Relaxed structures: Mg3ZnSe2Te2

In Mg3ZnSe2Te2, every Zn atom was replaced by Be, Mn or Hg. Each began in the structure of Mg3ZnSe2Te2, and the atoms and the lattice relaxed within its symmetry.

Mg3ZnSe2Te2 (R3m), relaxed in HSE06 (our DFT code):
{"group": "R3m", "cell": {"a": 4.334, "c": 42.494}, "sites": [["Mg", "3a", 0, 0, 0.2502], ["Mg", "3a", 0, 0, 0.5044], ["Mg", "3a", 0, 0, 0.9958], ["Se", "3a", 0, 0, 0.3109], ["Se", "3a", 0, 0, 0.5651], ["Te", "3a", 0, 0, 0.0618], ["Te", "3a", 0, 0, 0.8122], ["Zn", "3a", 0, 0, 0.7496]]}

Mg3ZnSe2Te2 (R3m), relaxed in LDA+U (VASP):
{"group": "R3m", "cell": {"a": 4.261, "c": 41.857}, "sites": [["Mg", "3a", 0, 0, 0.2503], ["Mg", "3a", 0, 0, 0.5042], ["Mg", "3a", 0, 0, 0.9963], ["Se", "3a", 0, 0, 0.3112], ["Se", "3a", 0, 0, 0.5651], ["Te", "3a", 0, 0, 0.0624], ["Te", "3a", 0, 0, 0.8112], ["Zn", "3a", 0, 0, 0.7494]]}

Mg3ZnSe2Te2 (R3m), relaxed in TM (VASP):
{"group": "R3m", "cell": {"a": 4.293, "c": 42.259}, "sites": [["Mg", "3a", 0, 0, 0.004], ["Mg", "3a", 0, 0, 0.4956], ["Mg", "3a", 0, 0, 0.7499], ["Se", "3a", 0, 0, 0.435], ["Se", "3a", 0, 0, 0.6892], ["Te", "3a", 0, 0, 0.1882], ["Te", "3a", 0, 0, 0.9379], ["Zn", "3a", 0, 0, 0.2501]]}

Mg3ZnSe2Te2 (R3m), relaxed in B1WC (VASP):
{"group": "R3m", "cell": {"a": 4.293, "c": 42.146}, "sites": [["Mg", "3a", 0, 0, 0.2502], ["Mg", "3a", 0, 0, 0.5044], ["Mg", "3a", 0, 0, 0.996], ["Se", "3a", 0, 0, 0.311], ["Se", "3a", 0, 0, 0.5652], ["Te", "3a", 0, 0, 0.062], ["Te", "3a", 0, 0, 0.8117], ["Zn", "3a", 0, 0, 0.7494]]}

Mg3ZnSe2Te2 (R3m), relaxed in LDA (CP2K):
{"group": "R3m", "cell": {"a": 4.292, "c": 42.077}, "sites": [["Mg", "3a", 0, 0, 0.0036], ["Mg", "3a", 0, 0, 0.4959], ["Mg", "3a", 0, 0, 0.75], ["Se", "3a", 0, 0, 0.4351], ["Se", "3a", 0, 0, 0.6889], ["Te", "3a", 0, 0, 0.1885], ["Te", "3a", 0, 0, 0.9374], ["Zn", "3a", 0, 0, 0.2506]]}

Mg3BeSe2Te2 (R3m), relaxed in PBEsol (our DFT code):
{"group": "R3m", "cell": {"a": 4.205, "c": 41.945}, "sites": [["Be", "3a", 0, 0, 0.2504], ["Mg", "3a", 0, 0, 0.001], ["Mg", "3a", 0, 0, 0.4976], ["Mg", "3a", 0, 0, 0.7493], ["Se", "3a", 0, 0, 0.4365], ["Se", "3a", 0, 0, 0.6882], ["Te", "3a", 0, 0, 0.1926], ["Te", "3a", 0, 0, 0.9344]]}

Mg3BeSe2Te2 (R3m), relaxed in r2SCAN (our DFT code):
{"group": "R3m", "cell": {"a": 4.231, "c": 42.022}, "sites": [["Be", "3a", 0, 0, 0.7499], ["Mg", "3a", 0, 0, 0.2505], ["Mg", "3a", 0, 0, 0.5025], ["Mg", "3a", 0, 0, 0.9986], ["Se", "3a", 0, 0, 0.3116], ["Se", "3a", 0, 0, 0.5636], ["Te", "3a", 0, 0, 0.0653], ["Te", "3a", 0, 0, 0.8081]]}

Mg3BeSe2Te2 (R3m), relaxed in LDA+U (VASP):
{"group": "R3m", "cell": {"a": 4.17, "c": 41.586}, "sites": [["Be", "3a", 0, 0, 0.7496], ["Mg", "3a", 0, 0, 0.2507], ["Mg", "3a", 0, 0, 0.5025], ["Mg", "3a", 0, 0, 0.9989], ["Se", "3a", 0, 0, 0.3118], ["Se", "3a", 0, 0, 0.5636], ["Te", "3a", 0, 0, 0.0655], ["Te", "3a", 0, 0, 0.8075]]}

Mg3MnSe2Te2 (R3m), spin-polarized, not the ground state, relaxed in PBEsol (our DFT code):
{"group": "R3m", "cell": {"a": 4.342, "c": 42.545}, "sites": [["Mg", "3a", 0, 0, 0.2502], ["Mg", "3a", 0, 0, 0.5052], ["Mg", "3a", 0, 0, 0.995], ["Mn", "3a", 0, 0, 0.7499], ["Se", "3a", 0, 0, 0.3106], ["Se", "3a", 0, 0, 0.5656], ["Te", "3a", 0, 0, 0.0607], ["Te", "3a", 0, 0, 0.8127]]}

Mg3MnSe2Te2 (R3m), spin-polarized, not the ground state, relaxed in r2SCAN (our DFT code):
{"group": "R3m", "cell": {"a": 4.367, "c": 42.911}, "sites": [["Mg", "3a", 0, 0, 0.0056], ["Mg", "3a", 0, 0, 0.4943], ["Mg", "3a", 0, 0, 0.7499], ["Mn", "3a", 0, 0, 0.2497], ["Se", "3a", 0, 0, 0.4343], ["Se", "3a", 0, 0, 0.6898], ["Te", "3a", 0, 0, 0.1861], ["Te", "3a", 0, 0, 0.9403]]}

Mg3MnSe2Te2 (R3m), spin-polarized, not the ground state, relaxed in LDA+U (VASP):
{"group": "R3m", "cell": {"a": 4.318, "c": 42.458}, "sites": [["Mg", "3a", 0, 0, 0.2501], ["Mg", "3a", 0, 0, 0.5061], ["Mg", "3a", 0, 0, 0.9941], ["Mn", "3a", 0, 0, 0.7502], ["Se", "3a", 0, 0, 0.3101], ["Se", "3a", 0, 0, 0.5661], ["Te", "3a", 0, 0, 0.0592], ["Te", "3a", 0, 0, 0.8141]]}

Mg3MnSe2Te2 (R3m), spin-polarized, not the ground state, relaxed in TM (VASP):
{"group": "R3m", "cell": {"a": 4.33, "c": 42.612}, "sites": [["Mg", "3a", 0, 0, 0.2501], ["Mg", "3a", 0, 0, 0.5057], ["Mg", "3a", 0, 0, 0.9946], ["Mn", "3a", 0, 0, 0.7503], ["Se", "3a", 0, 0, 0.3103], ["Se", "3a", 0, 0, 0.5657], ["Te", "3a", 0, 0, 0.0599], ["Te", "3a", 0, 0, 0.8134]]}

Mg3HgSe2Te2 (R3m), relaxed in HSE06 (our DFT code):
{"group": "R3m", "cell": {"a": 4.42, "c": 43.075}, "sites": [["Hg", "3a", 0, 0, 0.2493], ["Mg", "3a", 0, 0, 0.0069], ["Mg", "3a", 0, 0, 0.4938], ["Mg", "3a", 0, 0, 0.7502], ["Se", "3a", 0, 0, 0.4338], ["Se", "3a", 0, 0, 0.6902], ["Te", "3a", 0, 0, 0.184], ["Te", "3a", 0, 0, 0.9418]]}

Mg3HgSe2Te2 (R3m), relaxed in PBEsol (our DFT code):
{"group": "R3m", "cell": {"a": 4.404, "c": 42.796}, "sites": [["Hg", "3a", 0, 0, 0.2494], ["Mg", "3a", 0, 0, 0.007], ["Mg", "3a", 0, 0, 0.4938], ["Mg", "3a", 0, 0, 0.7502], ["Se", "3a", 0, 0, 0.4336], ["Se", "3a", 0, 0, 0.69], ["Te", "3a", 0, 0, 0.1842], ["Te", "3a", 0, 0, 0.9417]]}

Mg3HgSe2Te2 (R3m), relaxed in r2SCAN (our DFT code):
{"group": "R3m", "cell": {"a": 4.417, "c": 43.118}, "sites": [["Hg", "3a", 0, 0, 0.7509], ["Mg", "3a", 0, 0, 0.2498], ["Mg", "3a", 0, 0, 0.5064], ["Mg", "3a", 0, 0, 0.993], ["Se", "3a", 0, 0, 0.3096], ["Se", "3a", 0, 0, 0.5662], ["Te", "3a", 0, 0, 0.0579], ["Te", "3a", 0, 0, 0.8161]]}

Mg3HgSe2Te2 (R3m), relaxed in LDA+U (VASP):
{"group": "R3m", "cell": {"a": 4.366, "c": 42.392}, "sites": [["Hg", "3a", 0, 0, 0.7506], ["Mg", "3a", 0, 0, 0.2498], ["Mg", "3a", 0, 0, 0.5063], ["Mg", "3a", 0, 0, 0.9929], ["Se", "3a", 0, 0, 0.31], ["Se", "3a", 0, 0, 0.5665], ["Te", "3a", 0, 0, 0.0581], ["Te", "3a", 0, 0, 0.8158]]}

Mg3HgSe2Te2 (R3m), relaxed in TM (VASP):
{"group": "R3m", "cell": {"a": 4.386, "c": 42.904}, "sites": [["Hg", "3a", 0, 0, 0.751], ["Mg", "3a", 0, 0, 0.2498], ["Mg", "3a", 0, 0, 0.5066], ["Mg", "3a", 0, 0, 0.9928], ["Se", "3a", 0, 0, 0.3096], ["Se", "3a", 0, 0, 0.5664], ["Te", "3a", 0, 0, 0.0576], ["Te", "3a", 0, 0, 0.8161]]}

Mg3HgSe2Te2 (R3m), relaxed in B1WC (VASP):
{"group": "R3m", "cell": {"a": 4.386, "c": 42.68}, "sites": [["Hg", "3a", 0, 0, 0.7506], ["Mg", "3a", 0, 0, 0.2498], ["Mg", "3a", 0, 0, 0.5063], ["Mg", "3a", 0, 0, 0.993], ["Se", "3a", 0, 0, 0.3099], ["Se", "3a", 0, 0, 0.5664], ["Te", "3a", 0, 0, 0.0582], ["Te", "3a", 0, 0, 0.8158]]}

Mg3HgSe2Te2 (R3m), relaxed in LDA (CP2K):
{"group": "R3m", "cell": {"a": 4.391, "c": 42.627}, "sites": [["Hg", "3a", 0, 0, 0.7505], ["Mg", "3a", 0, 0, 0.2498], ["Mg", "3a", 0, 0, 0.5061], ["Mg", "3a", 0, 0, 0.9931], ["Se", "3a", 0, 0, 0.31], ["Se", "3a", 0, 0, 0.5663], ["Te", "3a", 0, 0, 0.0585], ["Te", "3a", 0, 0, 0.8157]]}
